Relaxed structures: BaBiO3

In BaBiO3, a fraction x of the Bi atoms was replaced by Sb. Every composition used one cell of 10 atoms with 2 of these sites, and the atoms and the lattice relaxed.

BaBiO3 (P-1), relaxed in vdW-DF2 (VASP):
{"group": "P-1", "cell": {"a": 6.323, "b": 6.325, "c": 6.357, "alpha": 90.35, "beta": 119.47, "gamma": 119.95}, "sites": [["Ba", "2i", 0.4908, 0.2489, 0.7397], ["Bi", "1a", 0, 0, 0], ["Bi", "1g", 0, 0.5, 0.5], ["O", "2i", 0.0046, 0.7918, 0.3065], ["O", "2i", 0.0831, 0.7414, 0.8245], ["O", "2i", 0.4852, 0.6973, 0.6941]]}

Ba2BiSbO6 (C2/m), relaxed in vdW-DF2 (VASP):
{"group": "C2/m", "cell": {"a": 10.728, "b": 6.196, "c": 6.265, "beta": 125.25}, "sites": [["Ba", "4i", 0.2485, 0.5, 0.2436], ["Bi", "2d", 0, 0.5, 0.5], ["O", "4i", 0.2308, 0, 0.2976], ["O", "8j", 0.0366, 0.2345, 0.8071], ["Sb", "2a", 0, 0, 0]]}

BaSbO3 (P-1), relaxed in vdW-DF2 (VASP):
{"group": "P-1", "cell": {"a": 6.14, "b": 6.143, "c": 6.154, "alpha": 89.77, "beta": 60.11, "gamma": 60.02}, "sites": [["Ba", "2i", 0.4978, 0.7518, 0.2529], ["O", "2i", 0.0036, 0.7629, 0.7076], ["O", "2i", 0.0497, 0.6855, 0.2123], ["O", "2i", 0.4741, 0.2373, 0.2902], ["Sb", "1a", 0, 0, 0], ["Sb", "1g", 0, 0.5, 0.5]]}

BaSbO3 (P-1), relaxed in r2SCAN (our DFT code):
{"group": "P-1", "cell": {"a": 5.991, "b": 5.994, "c": 5.997, "alpha": 60.2, "beta": 60.05, "gamma": 60.02}, "sites": [["Ba", "2i", 0.2498, 0.2496, 0.251], ["O", "2i", 0.2447, 0.7527, 0.283], ["O", "2i", 0.2652, 0.7023, 0.7698], ["O", "2i", 0.2805, 0.2472, 0.7194], ["Sb", "1a", 0, 0, 0], ["Sb", "1h", 0.5, 0.5, 0.5]]}

BaSbO3 (P-1), relaxed in HSE06 (our DFT code):
{"group": "P-1", "cell": {"a": 5.979, "b": 5.981, "c": 5.986, "alpha": 60.24, "beta": 60.06, "gamma": 60.01}, "sites": [["Ba", "2i", 0.2497, 0.2492, 0.2516], ["O", "2i", 0.2425, 0.7546, 0.2865], ["O", "2i", 0.2661, 0.6966, 0.7739], ["O", "2i", 0.2836, 0.2454, 0.7158], ["Sb", "1a", 0, 0, 0], ["Sb", "1h", 0.5, 0.5, 0.5]]}
